Cubic Lu3ZrSe4 from first principles

This crystal was modelled from ScS (Fm-3m) by replacing 75% of the Sc by Lu in an ordered pattern, then replacing Sc by Zr, then replacing S by Se.

Method
r2SCAN: meta-GGA DFT (our DFT code), gave the structure
PBE: plane-wave DFT (VASP), relaxed for itself
PET-OMAD-S: machine-learned potential, relaxed for itself
PBEsol: plane-wave DFT (our DFT code), relaxed for itself

Computing times, on virtual CPUs of a shared Intel Xeon (Granite Rapids) server
Method | k-points | One run
r2SCAN (our DFT code) | 7×7×7 | 91 s on 1 CPU
r2SCAN (VASP) | 7×7×7 | not given
PBE (VASP) | 7×7×7 | not given
PBEsol (our DFT code) | 7×7×7 | 26 s on 1 CPU
PET-OMAD-S | n/a | under 1 s on 1 CPU
One run is the wall time to compute the 8-atom cell from scratch, at fixed geometry with those k-points, plus any analysis of its bands, orbitals and charges, which differs between methods.

A machine-learned potential finds that this structure, once disturbed, distorts and gains at least 44 meV per atom. The density of states is a broadened average over interpolated bands, and can be 20% or more from the value at the Fermi level itself. In a related crystal, the density of states at E_F still moved on a denser k-mesh.

Properties
Property | Method and value
Formation energy (eV/atom) | r2SCAN gives −1.615, PBE gives −1.382, PET-OMAD-S gives −1.385, PBEsol gives −1.482
Volume per atom (Å³) | r2SCAN gives 21.68, PBE gives 22.05, PET-OMAD-S gives 21.21, PBEsol gives 20.99
Density of states at E_F (states/eV per atom) | r2SCAN gives 0.63, PBE gives 0.68, PBEsol gives 0.63

It has no band gap in r2SCAN, and the states at the Fermi level are mainly Zr d and Lu d.

Stability
At 0 K, PET-OMAD-S finds it unstable, with imaginary vibration at the zone centre (down to 84i cm⁻¹).

Structure
data_Lu3ZrSe4
_symmetry_space_group_name_H-M 'Pm-3m'
_symmetry_Int_Tables_number 221
_cell_length_a 5.577
_cell_length_b 5.577
_cell_length_c 5.577
_cell_angle_alpha 90
_cell_angle_beta 90
_cell_angle_gamma 90
loop_
_atom_site_label
_atom_site_fract_x
_atom_site_fract_y
_atom_site_fract_z
Se1 0 0.5 0.5
Se2 0 0 0
Lu1 0 0 0.5
Zr1 0.5 0.5 0.5